Computed properties of Hf4TaS9Te (P3m1)

This crystal was built from Hf4ZrS9Te (P3m1; itself made from HfS2 by substitution) by replacing Zr by Ta.

The geometry is from rev-vdW-DF2 (VASP, 500 eV cutoff) under symmetry constraints. Single-point runs followed with the hybrid HSE06+D3(BJ) (VASP).

Computing times, on virtual CPUs of a shared Intel Xeon server
Method | k-points | One run
rev-vdW-DF2 (VASP) | 11×11×1 | 8.5 min on 16 CPUs
r2SCAN+D3(BJ) (VASP) | 11×11×1 | 37 min on 2 CPUs
mBEEF (VASP) | 11×11×1 | 29 min on 2 CPUs
HSE06+D3(BJ) (VASP) | 10×10×1 | 40 min on 16 CPUs
One run is the wall time to compute the 15-atom cell from scratch, at fixed geometry with those k-points, plus any analysis of its bands, orbitals and charges, which differs between methods. HSE06+D3(BJ) (VASP) takes its exact exchange from every second k-point along each axis.

The formation energy's elemental references include the S8 molecule. HSE06+D3(BJ) tends to make a metal's bands too wide and its moments too large, so a GGA is often nearer to measurement. The density of states is a broadened average over interpolated bands, and can be 20% or more from the value at the Fermi level itself.

The crystal is trigonal (P3m1). Its primitive cell in extended XYZ format, in Å:
15
Lattice="-3.5839 0 0 1.792 -3.1038 0 0 0 29.7425" pbc="T T T"
S -1.792 -1.035 4.139
S 0 -2.069 1.279
S -1.792 -1.035 10.648
S -1.792 -1.035 16.502
S 0 -2.069 13.59
S -1.792 -1.035 22.348
S 0 -2.069 19.437
S -1.792 -1.035 28.145
S 0 -2.069 25.283
Ta 0 0 29.581
Te 0 -2.069 7.536
Hf 0 0 5.541
Hf 0 0 12.127
Hf 0 0 17.97
Hf 0 0 23.814

Formation energy (eV/atom): rev-vdW-DF2 gives −1.498
Volume per atom (Å³): rev-vdW-DF2 gives 22.06
Density of states within 0.4 eV of E_F (states/eV per atom): rev-vdW-DF2 gives 0.27, HSE06+D3(BJ) gives 0.20

It has no band gap in rev-vdW-DF2, and the states at the Fermi level are mainly Ta d and Hf d. It has none in HSE06+D3(BJ) either.